Hf3TiCN3 (P4mm)

The starting structure is that of HfN (Fm-3m), with 1/4 of the Hf replaced by Ti and 1/4 of the N replaced by C in one ordered arrangement.

VASP relaxed the cell in PBE, with PBE PAW potentials (C, N, Ti_sv, Hf_pv), a 520 eV cutoff, Gaussian smearing of 0.1 eV. A copy was also relaxed with the machine-learned potential PET-OMAD-S.

Computing times, on virtual CPUs of a shared server
Method | k-points | Work | Runs | Total CPU time
PBE (VASP) | 3×7×1 or 11×11×4 | 5 cells of 8 to 40 atoms, relaxed, some with phonons and elastic constants | 85 | 17 h
r2SCAN+rVV10 (VASP) | 3×7×1 or 11×11×4 | 5 cells of 8 to 40 atoms, fixed geometry | 5 | 15 h
PET-OMAD-S | n/a | 5 cells of 8 to 40 atoms, relaxed, some with phonons and elastic constants | 84 | 3.3 min
This crystal was computed as one of a series. A total includes any relaxation, mostly from another method's geometry, and further runs for band edges, spin states, other properties or references, whose cells and meshes can differ.

The formation energy's elemental references include diamond-cubic C. The density of states is a broadened average over interpolated bands, and can be 20% or more from the value at the Fermi level itself.

data_Hf3TiCN3
_symmetry_space_group_name_H-M 'P4mm'
_symmetry_Int_Tables_number 99
_cell_length_a 3.192
_cell_length_b 3.192
_cell_length_c 9.001
_cell_angle_alpha 90
_cell_angle_beta 90
_cell_angle_gamma 90
loop_
_atom_site_label
_atom_site_fract_x
_atom_site_fract_y
_atom_site_fract_z
C1 0 0 0.2445
N1 0 0 0.7533
N2 0.5 0.5 0.5044
N3 0.5 0.5 0.9983
Ti1 0 0 0.0048
Hf1 0.5 0.5 0.7606
Hf2 0 0 0.4945
Hf3 0.5 0.5 0.2396

Property | Method and value
Formation energy (eV/atom) | PBE gives −1.572, PET-OMAD-S gives −1.724
Volume per atom (Å³) | PBE gives 11.47, PET-OMAD-S gives 11.15
Bulk modulus (GPa) | PBE gives 254, PET-OMAD-S gives 248
Density of states at E_F (states/eV per atom) | PBE gives 0.33
Shear modulus (GPa) | PBE gives 172, PET-OMAD-S gives 165
Debye temperature from elasticity (K) | PBE gives 565, PET-OMAD-S gives 550
Highest phonon at Γ (cm⁻¹) | PBE gives 603, PET-OMAD-S gives 638

It has no band gap in PBE, and the states at the Fermi level are mainly Ti d and Hf d.

At 0 K, PBE finds no imaginary vibration at the zone centre.